YIn2BiSeS3 (Pm)

This crystal was built from YTl2BiS4 (P2/m) by replacing 25% of the S by Se in an ordered pattern, then replacing Tl by In.

r2SCAN: meta-GGA DFT (our DFT code), gave the structure
HSE06: hybrid DFT (our DFT code), at the r2SCAN geometry
PBEsol: plane-wave DFT (our DFT code), relaxed for itself

Computing times, on virtual CPUs of a shared AMD EPYC server
Method | k-points | One run
r2SCAN (our DFT code) | 4×6×3 | 78 s on 1 CPU
PBEsol (our DFT code) | 4×6×3 | 43 s on 1 CPU
r2SCAN+rVV10 (our DFT code) | 4×6×3 | 41 s on 1 CPU
HLE17 (VASP) | 4×6×3 | not given
HSE06 (our DFT code) | 2×3×2 | 60 s on 1 CPU
M11 (VASP) | 2×3×2 | not given
One run is the wall time to compute the 8-atom cell from scratch, at fixed geometry with those k-points, plus any analysis of its bands, orbitals and charges, which differs between methods.

Spin-orbit coupling is left out of the properties listed below, though the crystal holds Bi. The formation energy's elemental references include the S8 molecule. A review of the runs doubts the band gap from M11 (VASP), as the run may have ended in a false, metastable or unconverged electronic or spin state.

Property | Method and value
Band gap (eV) | r2SCAN gives 1.03, HSE06 gives 1.29, PBEsol gives 0.00
Formation energy (eV/atom) | r2SCAN gives −1.012, PBEsol gives −0.874
Volume per atom (Å³) | r2SCAN gives 28.00, PBEsol gives 25.74
Bulk modulus (GPa) | PBEsol gives 42
Harmonic-mean hole mass (m_e) | r2SCAN gives 0.49
Shear modulus (GPa) | PBEsol gives 22

In r2SCAN the valence edge is mainly S p, In s and Se p; the conduction edge is mainly In p and Bi p. M11 typically makes a semiconductor's gap 4.2 eV too wide. The hybrid M11 in the program VASP disagrees on the band gap, giving 5.72 eV.

At 0 K, r2SCAN finds no imaginary vibration at the zone centre.

Monoclinic, Pm (No. 6), with a = 7.075 Å, b = 4.057 Å, c = 8.142 Å, β = 106.6°
Se 1a (0.240, 0, 0.716)
S 1a (0.786, 0, 0.311), 1b (0.235, 1/2, 0.284), 1b (0.720, 1/2, 0.681)
Y 1b (0.995, 1/2, 0.499)
In 1a (0.008, 0, 0.062), 1b (0.515, 1/2, 0.956)
Bi 1a (0.501, 0, 0.491)

Y has 4 S at 2.71 to 2.77 and 2 Se at 2.92 Å; Bi has 5 S at 2.75 to 2.95 and 1 Se at 2.95 Å.